Relaxed structures: HfTiSe2Te2

Superlattices of HfTiSe2Te2 and HfTiSe2S2 were built with (0001) interfaces. Each has n planes of Te and then n of S, and n was varied. Each stands free: its atoms and lattice relaxed, so the two kinds of layer share one in-plane lattice. The two pure crystals are given unstrained, in the same structure.

HfTiSe2Te2 (P3m1), relaxed in LDA (SIESTA):
{"group": "P3m1", "cell": {"a": 3.671, "c": 12.48}, "sites": [["Hf", "1a", 0, 0, 0.5079], ["Se", "1b", "1/3", "2/3", 0.1236], ["Se", "1b", "1/3", "2/3", 0.6312], ["Te", "1c", "2/3", "1/3", 0.3561], ["Te", "1c", "2/3", "1/3", 0.8686], ["Ti", "1a", 0, 0, 0.0126]]}

HfTiSe2TeS (P3m1), 1 + 1 superlattice, relaxed in PBE+D3(BJ) (VASP):
{"group": "P3m1", "cell": {"a": 3.617, "c": 12.207}, "sites": [["Hf", "1a", 0, 0, 0.4853], ["S", "1c", "2/3", "1/3", 0.3686], ["Se", "1b", "1/3", "2/3", 0.1365], ["Se", "1b", "1/3", "2/3", 0.6205], ["Te", "1c", "2/3", "1/3", 0.8691], ["Ti", "1a", 0, 0, 0.02]]}

HfTiSe2TeS (P3m1), 1 + 1 superlattice, relaxed in LDA (SIESTA):
{"group": "P3m1", "cell": {"a": 3.595, "c": 12.074}, "sites": [["Hf", "1a", 0, 0, 0.4852], ["S", "1c", "2/3", "1/3", 0.3688], ["Se", "1b", "1/3", "2/3", 0.1375], ["Se", "1b", "1/3", "2/3", 0.6205], ["Te", "1c", "2/3", "1/3", 0.868], ["Ti", "1a", 0, 0, 0.02]]}

HfTiSe2TeS (P3m1), 2 + 2 superlattice, relaxed in r2SCAN+D3(BJ) (VASP):
{"group": "P3m1", "cell": {"a": 3.662, "c": 24.822}, "sites": [["Hf", "1a", 0, 0, 0.2501], ["Hf", "1a", 0, 0, 0.7514], ["S", "1c", "2/3", "1/3", 0.194], ["S", "1c", "2/3", "1/3", 0.4354], ["Se", "1b", "1/3", "2/3", 0.0729], ["Se", "1b", "1/3", "2/3", 0.3149], ["Se", "1b", "1/3", "2/3", 0.5469], ["Se", "1b", "1/3", "2/3", 0.8139], ["Te", "1c", "2/3", "1/3", 0.674], ["Te", "1c", "2/3", "1/3", 0.9439], ["Ti", "1a", 0, 0, 0.0169], ["Ti", "1a", 0, 0, 0.4857]]}

HfTiSe2TeS (P3m1), 2 + 2 superlattice, relaxed in PBE+D3(BJ) (VASP):
{"group": "P3m1", "cell": {"a": 3.612, "c": 24.25}, "sites": [["Hf", "1a", 0, 0, 0.2505], ["Hf", "1a", 0, 0, 0.7508], ["S", "1c", "2/3", "1/3", 0.1915], ["S", "1c", "2/3", "1/3", 0.4341], ["Se", "1b", "1/3", "2/3", 0.0749], ["Se", "1b", "1/3", "2/3", 0.3184], ["Se", "1b", "1/3", "2/3", 0.5504], ["Se", "1b", "1/3", "2/3", 0.8167], ["Te", "1c", "2/3", "1/3", 0.67], ["Te", "1c", "2/3", "1/3", 0.9401], ["Ti", "1a", 0, 0, 0.0162], ["Ti", "1a", 0, 0, 0.4864]]}

HfTiSe2TeS (P3m1), 2 + 2 superlattice, relaxed in LDA (SIESTA):
{"group": "P3m1", "cell": {"a": 3.591, "c": 23.961}, "sites": [["Hf", "1a", 0, 0, 0.2507], ["Hf", "1a", 0, 0, 0.7504], ["S", "1c", "2/3", "1/3", 0.192], ["S", "1c", "2/3", "1/3", 0.4335], ["Se", "1b", "1/3", "2/3", 0.0758], ["Se", "1b", "1/3", "2/3", 0.3187], ["Se", "1b", "1/3", "2/3", 0.5505], ["Se", "1b", "1/3", "2/3", 0.8164], ["Te", "1c", "2/3", "1/3", 0.6697], ["Te", "1c", "2/3", "1/3", 0.94], ["Ti", "1a", 0, 0, 0.0165], ["Ti", "1a", 0, 0, 0.4858]]}

HfTiSe2S2 (P3m1), relaxed in r2SCAN+D3(BJ) (VASP):
{"group": "P3m1", "cell": {"a": 3.587, "c": 11.894}, "sites": [["Hf", "1a", 0, 0, 0.495], ["S", "1c", "2/3", "1/3", 0.3752], ["S", "1c", "2/3", "1/3", 0.8839], ["Se", "1b", "1/3", "2/3", 0.1215], ["Se", "1b", "1/3", "2/3", 0.6329], ["Ti", "1a", 0, 0, 0.9915]]}

HfTiSe2S2 (P3m1), relaxed in LDA (SIESTA):
{"group": "P3m1", "cell": {"a": 3.517, "c": 11.497}, "sites": [["Hf", "1a", 0, 0, 0.4945], ["S", "1c", "2/3", "1/3", 0.3694], ["S", "1c", "2/3", "1/3", 0.8782], ["Se", "1b", "1/3", "2/3", 0.128], ["Se", "1b", "1/3", "2/3", 0.6396], ["Ti", "1a", 0, 0, 0.9903]]}
